Crystal record: BaLa2N2 (I4/mmm)

This crystal was modelled from BaY2O2 (I4/mmm) by replacing O by N, then replacing Y by La.

Method
The geometry is from r2SCAN (VASP, 520 eV cutoff) under symmetry constraints. Values from PBEsol (VASP) and the machine-learned potential PET-MAD-S 1.6 follow a separate relaxation.

Computing times, on virtual CPUs of a shared Intel Xeon server
Method | k-points | One run
r2SCAN (VASP) | 9×9×9 | 7.3 min on 1 CPU
PBEsol (VASP) | 9×9×9 | 3.4 min on 1 CPU
PET-MAD-S 1.6 | n/a | under 1 s on 1 CPU
One run is the wall time to compute the 5-atom cell from scratch, at fixed geometry with those k-points, plus any analysis of its bands, orbitals and charges, which differs between methods.

A machine-learned potential finds that this structure, once disturbed, distorts and gains at least 49 meV per atom.

Structure
The crystal is tetragonal (I4/mmm). Its primitive cell in fractional coordinates:
a, b, c = 4.62, 4.62, 7.131 Å; α, β, γ = 108.9°, 71.1°, 90°
N 0.75 0.75 0.5
N 0.25 0.25 0.5
La 0.3148 0.6852 0.3704
La 0.6852 0.3148 0.6296
Ba 0 0 0

Properties
Property | Method and value
Formation energy (eV/atom) | r2SCAN gives −1.091, PBEsol gives −0.976, PET-MAD-S 1.6 gives −1.055
Volume per atom (Å³) | r2SCAN gives 27.06, PBEsol gives 25.72, PET-MAD-S 1.6 gives 25.54

It has no band gap in r2SCAN.

Stability
At 0 K, PET-MAD-S 1.6 finds it unstable against strain.